Relaxed structures: Ag2HgSnS4

In Ag2HgSnS4, one S atom in 16 (site 2 of 3) was replaced by Cl or Se. All runs used one cell of 32 atoms, in which the atoms and the lattice relaxed.

Ag2HgSnS4 (Pmn21), relaxed in r2SCAN+SOC (our DFT code):
{"group": "Pmn2_1", "cell": {"a": 8.047, "b": 7.219, "c": 6.789}, "sites": [["Ag", "4b", 0.2463, 0.8324, 0.4999], ["Hg", "2a", 0, 0.6475, 0.0127], ["S", "2a", 0, 0.3232, 0.1558], ["S", "2a", 0, 0.6475, 0.634], ["S", "4b", 0.2427, 0.166, 0.6271], ["Sn", "2a", 0, 0.3336, 0.5121]]}

Ag2HgSnS4 (Pmn21), relaxed in HSE06 (our DFT code):
{"group": "Pmn2_1", "cell": {"a": 8.091, "b": 7.26, "c": 6.798}, "sites": [["Ag", "4b", 0.2468, 0.8328, 0.5016], ["Hg", "2a", 0, 0.6482, 0.0127], ["S", "2a", 0, 0.3256, 0.1573], ["S", "2a", 0, 0.6448, 0.6336], ["S", "4b", 0.2415, 0.169, 0.625], ["Sn", "2a", 0, 0.3341, 0.5118]]}

Ag2HgSnS4 (Pmn21), relaxed in r2SCANh (our DFT code):
{"group": "Pmn2_1", "cell": {"a": 8.048, "b": 7.231, "c": 6.784}, "sites": [["Ag", "4b", 0.2461, 0.8324, 0.5004], ["Hg", "2a", 0, 0.6478, 0.0131], ["S", "2a", 0, 0.324, 0.157], ["S", "2a", 0, 0.6449, 0.6336], ["S", "4b", 0.2419, 0.1669, 0.6261], ["Sn", "2a", 0, 0.3331, 0.5119]]}

Ag2HgSnS4 (Pmn21), relaxed in LDA (CP2K):
{"group": "Pmn2_1", "cell": {"a": 7.94, "b": 7.019, "c": 6.671}, "sites": [["Ag", "4b", 0.247, 0.8283, 0.4989], ["Hg", "2a", 0, 0.6501, 0.0131], ["S", "2a", 0, 0.3179, 0.152], ["S", "2a", 0, 0.6541, 0.6323], ["S", "4b", 0.2435, 0.1607, 0.6305], ["Sn", "2a", 0, 0.3323, 0.5123]]}

Cl substituting for S (site 2 of 3) in Ag2HgSnS4 (Pmn21), 1 in 16, relaxed in r2SCAN (our DFT code):
32
Lattice="0 7.3087 6.8891 0 -7.2308 6.8066 8.1531 0.039 6.8479" pbc="T T T"
Sn 0 -2.371 3.324
Ag 2.337 1.018 3.59
S 0 -2.335 5.771
S 4.028 -2.528 5.927
S 0 4.979 5.858
S 2.09 1.251 6.048
Hg 0 -4.83 6.182
Ag 6.041 -1.26 6.81
Ag 2.035 -1.201 6.843
Sn 4.084 2.46 6.787
Hg 0 2.583 6.822
S 4.007 -4.804 9.182
S 4.146 2.466 9.223
S 6.188 -1.159 9.341
Cl 0 -4.436 9.411
S 1.999 -1.102 9.383
S 0 2.637 9.429
S 1.965 6.111 9.382
Hg 4.092 -2.454 10.198
Ag 2.089 1.336 10.235
Hg 4.061 4.816 10.24
Sn 0 -2.137 10.259
Ag 5.817 1.057 10.438
S 5.995 -6.061 12.769
S 4.125 -2.489 12.775
S 2.158 1.209 12.81
S 6.063 1.29 12.896
Sn 4.069 2.499 13.635
Ag 2.112 -1.221 13.658
Ag 6.118 -1.162 13.691
S 6.154 -1.063 16.231
Ag 6.064 1.374 17.083

Cl substituting for S (site 2 of 3) in Ag2HgSnS4 (Pmn21), 1 in 16, relaxed in PBEsol (our DFT code):
32
Lattice="0 7.1816 6.7872 0 -7.1281 6.7303 8.0897 0.0268 6.7588" pbc="T T T"
Cl 0 2.665 2.532
Sn 0 -2.349 3.286
Ag 2.304 1.014 3.524
S 0 -2.282 5.745
S 0 4.9 5.816
S 3.999 -2.442 5.864
S 2.053 1.19 5.944
Hg 0 -4.748 6.15
Ag 6.008 -1.253 6.716
Sn 4.045 2.414 6.69
Hg 0 2.526 6.725
Ag 2.016 -1.2 6.761
S 3.995 -4.761 9.108
S 4.095 2.394 9.136
S 2.004 -1.078 9.245
S 6.125 -1.139 9.202
S 1.964 6.016 9.23
S 0 2.518 9.3
Hg 4.058 -2.416 10.07
Sn 0 -2.142 10.119
Ag 2.065 1.299 10.113
Hg 4.032 4.739 10.099
Ag 5.786 1.041 10.282
S 5.97 -6.005 12.601
S 4.091 -2.415 12.623
S 2.12 1.15 12.63
S 6.037 1.217 12.703
Sn 4.044 2.44 13.449
Ag 2.081 -1.226 13.475
Ag 6.074 -1.173 13.52
S 6.086 -1.051 16.004
Ag 6.025 1.325 16.872

Cl substituting for S (site 2 of 3) in Ag2HgSnS4 (Pmn21), 1 in 16, relaxed in r2SCAN+SOC (our DFT code):
32
Lattice="0 7.3067 6.8843 0 -7.2301 6.8033 8.1279 0.0383 6.8438" pbc="T T T"
Sn 0 -2.376 3.318
Ag 2.327 1.02 3.589
S 0 -2.346 5.767
S 4.014 -2.524 5.915
S 0 4.969 5.859
S 2.078 1.252 6.046
Hg 0 -4.827 6.168
Ag 6.022 -1.257 6.81
Ag 2.025 -1.199 6.843
Sn 4.072 2.465 6.782
Hg 0 2.587 6.815
S 3.995 -4.797 9.179
S 4.133 2.472 9.219
S 6.161 -1.16 9.339
Cl 0 -4.442 9.403
S 1.999 -1.106 9.381
S 0 2.633 9.409
S 1.967 6.108 9.38
Hg 4.08 -2.46 10.194
Ag 2.082 1.33 10.231
Hg 4.048 4.809 10.234
Sn 0 -2.145 10.254
Ag 5.801 1.058 10.432
S 5.984 -6.059 12.764
S 4.114 -2.485 12.759
S 2.144 1.209 12.805
S 6.05 1.29 12.89
Sn 4.056 2.503 13.626
Ag 2.106 -1.219 13.654
Ag 6.103 -1.16 13.687
S 6.129 -1.068 16.224
Ag 6.046 1.368 17.075

Cl substituting for S (site 2 of 3) in Ag2HgSnS4 (Pmn21), 1 in 16, relaxed in HSE06 (our DFT code):
32
Lattice="0 7.3573 6.8818 0 -7.2896 6.8107 8.1906 0.0339 6.8463" pbc="T T T"
Sn 0 -2.395 3.313
Ag 2.371 0.994 3.59
S 0 -2.373 5.75
S 4.064 -2.573 5.932
S 0 4.994 5.854
S 2.116 1.27 6.066
Hg 0 -4.857 6.151
Ag 2.051 -1.225 6.835
Ag 6.083 -1.244 6.809
Sn 4.109 2.477 6.788
Hg 0 2.584 6.77
S 4.023 -4.84 9.182
S 4.168 2.483 9.217
Cl 0 -4.411 9.43
S 6.203 -1.214 9.368
S 2.008 -1.135 9.406
S 0 2.679 9.393
S 1.988 6.11 9.404
Hg 4.094 -2.502 10.204
Ag 2.082 1.344 10.204
Hg 4.096 4.822 10.24
Sn 0 -2.14 10.27
Ag 5.819 1.028 10.437
S 6.028 -6.079 12.778
S 4.126 -2.54 12.778
S 2.163 1.244 12.814
S 6.075 1.304 12.913
Sn 4.082 2.511 13.635
Ag 2.108 -1.21 13.655
Ag 6.14 -1.191 13.681
S 6.182 -1.101 16.253
Ag 6.109 1.378 17.051

Cl substituting for S (site 2 of 3) in Ag2HgSnS4 (Pmn21), 1 in 16, relaxed in LDA (CP2K) (doubtful: this method may have relaxed the cell to another structure than the given one):
32
Lattice="0 7.1196 6.7545 0 -7.0276 6.6565 7.9219 0.046 6.7055" pbc="T T T"
Cl 0 2.119 2.234
Sn 0 -2.327 3.28
Ag 2.083 1.107 3.483
S 0 -2.27 5.698
S 3.892 -2.393 5.791
S 0 5.02 5.816
S 1.981 1.254 5.905
Hg 0 -4.724 6.171
Sn 3.961 2.43 6.647
Ag 5.836 -1.216 6.75
Ag 1.959 -1.116 6.721
Hg 0 2.707 6.7
S 3.887 -4.694 9.006
S 4.035 2.38 9.055
S 5.978 -1.105 9.197
S 1.921 -0.995 9.17
S 0 2.522 9.241
S 1.944 5.969 9.246
Hg 3.877 -2.356 9.951
Sn 0 -2.331 9.999
Ag 2.032 1.321 10.036
Hg 4.044 4.718 10
Ag 5.839 1.153 10.189
S 5.798 -5.921 12.455
S 4.03 -2.347 12.496
S 2.124 1.153 12.504
S 5.941 1.3 12.61
Ag 5.962 -1.07 13.427
Sn 3.96 2.476 13.352
Ag 2.086 -1.17 13.455
S 6.001 -0.949 15.875
Ag 5.89 1.367 16.742

Se substituting for S (site 2 of 3) in Ag2HgSnS4 (Pmn21), 1 in 16, relaxed in r2SCAN (our DFT code):
32
Lattice="0 7.258 6.8309 0 -7.2305 6.8018 8.0781 0.0138 6.8164" pbc="T T T"
Se 0 2.47 2.546
Sn 0 -2.402 3.306
Ag 2.134 1.135 3.472
S 0 -2.311 5.726
S 0 4.959 5.774
S 4.041 -2.543 5.9
S 2.084 1.212 5.989
Hg 0 -4.665 6.692
Sn 4.044 2.43 6.738
Hg 0 2.597 6.71
Ag 2.049 -1.224 6.818
Ag 6.014 -1.179 6.8
S 4.053 -4.87 9.144
S 4.025 2.374 9.158
S 6.111 -1.203 9.334
S 0 2.59 9.306
S 1.967 6.042 9.349
S 1.952 -1.157 9.354
Hg 4.014 -2.526 10.133
Hg 4.064 4.718 10.148
Sn 0 -2.361 10.154
Ag 1.98 1.253 10.212
Ag 5.944 1.149 10.289
S 5.985 -6.008 12.729
S 4.037 -2.53 12.716
S 2.093 1.236 12.744
S 5.994 1.225 12.805
Ag 2.065 -1.166 13.616
Ag 6.029 -1.21 13.634
Sn 4.034 2.444 13.554
S 6.126 -1.143 16.17
Ag 6.098 1.267 17.029

Se substituting for S (site 2 of 3) in Ag2HgSnS4 (Pmn21), 1 in 16, relaxed in PBEsol (our DFT code):
32
Lattice="0 7.1357 6.7453 0 -7.1163 6.7248 8.0384 0.0097 6.7351" pbc="T T T"
Se 0 2.381 2.512
Sn 0 -2.361 3.269
Ag 2.119 1.134 3.426
S 0 -2.259 5.7
S 0 4.887 5.742
S 4.02 -2.452 5.843
S 2.062 1.161 5.898
Hg 0 -4.618 6.597
Hg 0 2.526 6.629
Ag 2.03 -1.22 6.736
Ag 5.996 -1.182 6.718
Sn 4.027 2.386 6.657
S 4.031 -4.812 9.079
S 4.007 2.314 9.089
S 6.066 -1.163 9.206
S 1.957 -1.118 9.223
S 0 2.491 9.201
S 1.973 5.963 9.216
Hg 3.993 -2.468 10.02
Sn 0 -2.325 10.033
Hg 4.045 4.658 10.03
Ag 1.98 1.243 10.083
Ag 5.92 1.143 10.161
S 5.969 -5.947 12.558
S 4.019 -2.442 12.578
S 2.069 1.179 12.568
S 5.976 1.171 12.633
Sn 4.012 2.395 13.392
Ag 2.042 -1.172 13.453
Ag 6.009 -1.211 13.471
S 6.081 -1.109 15.958
Ag 6.058 1.253 16.818

Se substituting for S (site 2 of 3) in Ag2HgSnS4 (Pmn21), 1 in 16, relaxed in r2SCAN+SOC (our DFT code):
32
Lattice="0 7.2564 6.8246 0 -7.2281 6.7947 8.0583 0.0142 6.8096" pbc="T T T"
Se 0 2.466 2.535
Sn 0 -2.406 3.302
Ag 2.131 1.132 3.471
S 0 -2.317 5.722
S 0 4.95 5.771
S 4.031 -2.539 5.886
S 2.073 1.216 5.985
Hg 0 -4.661 6.683
Sn 4.034 2.435 6.731
Hg 0 2.6 6.706
Ag 2.044 -1.219 6.812
Ag 5.999 -1.175 6.794
S 4.043 -4.861 9.136
S 4.015 2.381 9.151
S 1.953 -1.16 9.346
S 6.09 -1.205 9.327
S 0 2.587 9.29
S 1.968 6.038 9.342
Hg 4.004 -2.528 10.124
Sn 0 -2.366 10.143
Hg 4.054 4.714 10.139
Ag 1.977 1.249 10.203
Ag 5.928 1.146 10.28
S 5.976 -6.002 12.718
S 4.027 -2.525 12.695
S 2.082 1.24 12.733
S 5.985 1.23 12.795
Sn 4.024 2.449 13.54
Ag 2.059 -1.161 13.604
Ag 6.015 -1.205 13.621
S 6.105 -1.146 16.156
Ag 6.082 1.263 17.013

Se substituting for S (site 2 of 3) in Ag2HgSnS4 (Pmn21), 1 in 16, relaxed in HSE06 (our DFT code):
32
Lattice="0 7.2969 6.8281 0 -7.276 6.8062 8.1018 0.0104 6.8171" pbc="T T T"
Se 0 2.511 2.528
Sn 0 -2.424 3.312
Ag 2.119 1.145 3.453
S 0 -2.356 5.723
S 0 4.952 5.769
S 4.05 -2.581 5.9
S 2.097 1.241 5.998
Hg 0 -4.708 6.679
Sn 4.056 2.448 6.741
Hg 0 2.597 6.715
Ag 2.048 -1.222 6.809
Ag 6.039 -1.189 6.794
S 4.059 -4.881 9.142
S 4.043 2.406 9.153
S 0 2.619 9.305
S 1.955 -1.193 9.374
S 6.134 -1.236 9.356
S 1.968 6.05 9.367
Hg 4.03 -2.545 10.139
Sn 0 -2.383 10.161
Ag 1.996 1.251 10.199
Hg 4.072 4.741 10.15
Ag 5.983 1.156 10.27
S 5.995 -6.03 12.749
S 4.051 -2.571 12.717
S 2.107 1.256 12.76
S 6.005 1.252 12.816
Ag 2.063 -1.178 13.611
Ag 6.054 -1.212 13.626
Sn 4.046 2.458 13.559
S 6.146 -1.183 16.191
Ag 6.106 1.262 17.016

Se substituting for S (site 2 of 3) in Ag2HgSnS4 (Pmn21), 1 in 16, relaxed in r2SCANh (our DFT code):
32
Lattice="0 7.2668 6.82 0 -7.2394 6.7911 8.0596 0.0137 6.8056" pbc="T T T"
Se 0 2.49 2.533
Sn 0 -2.407 3.302
Ag 2.123 1.137 3.463
S 0 -2.329 5.711
S 0 4.95 5.759
S 4.031 -2.562 5.885
S 2.08 1.223 5.987
Hg 0 -4.674 6.675
Sn 4.035 2.435 6.728
Hg 0 2.598 6.7
Ag 2.045 -1.221 6.805
Ag 5.999 -1.18 6.788
S 4.042 -4.864 9.123
S 4.018 2.389 9.137
S 1.947 -1.168 9.348
S 6.099 -1.212 9.329
S 0 2.608 9.288
S 1.96 6.041 9.344
Hg 4.006 -2.53 10.116
Sn 0 -2.366 10.139
Hg 4.053 4.723 10.13
Ag 1.977 1.252 10.193
Ag 5.937 1.151 10.269
S 5.969 -6.007 12.718
S 4.029 -2.548 12.691
S 2.091 1.246 12.733
S 5.979 1.237 12.792
Sn 4.025 2.448 13.534
Ag 2.061 -1.166 13.593
Ag 6.015 -1.207 13.61
S 6.113 -1.155 16.154
Ag 6.083 1.266 16.999

Se substituting for S (site 2 of 3) in Ag2HgSnS4 (Pmn21), 1 in 16, relaxed in LDA (CP2K):
32
Lattice="0 7.0548 6.6991 0 -7.0374 6.6805 7.951 0.0087 6.6898" pbc="T T T"
Se 0 2.356 2.489
Sn 0 -2.332 3.248
Ag 2.091 1.134 3.408
S 0 -2.219 5.653
S 0 4.843 5.691
S 3.976 -2.429 5.801
S 2.042 1.139 5.856
Hg 0 -4.561 6.551
Sn 3.983 2.355 6.611
Hg 0 2.501 6.586
Ag 2.012 -1.214 6.7
Ag 5.929 -1.18 6.683
S 3.991 -4.771 9.007
S 3.96 2.275 9.016
S 6.002 -1.143 9.144
S 0 2.466 9.138
S 1.934 -1.101 9.16
S 1.949 5.903 9.153
Hg 3.952 -2.447 9.951
Sn 0 -2.3 9.964
Ag 1.955 1.234 10.026
Hg 3.999 4.599 9.96
Ag 5.86 1.143 10.097
S 5.902 -5.891 12.475
S 3.975 -2.421 12.491
S 5.909 1.148 12.546
S 2.049 1.155 12.485
Sn 3.968 2.363 13.3
Ag 2.022 -1.171 13.373
Ag 5.939 -1.206 13.39
S 6.017 -1.092 15.85
Ag 5.996 1.243 16.716
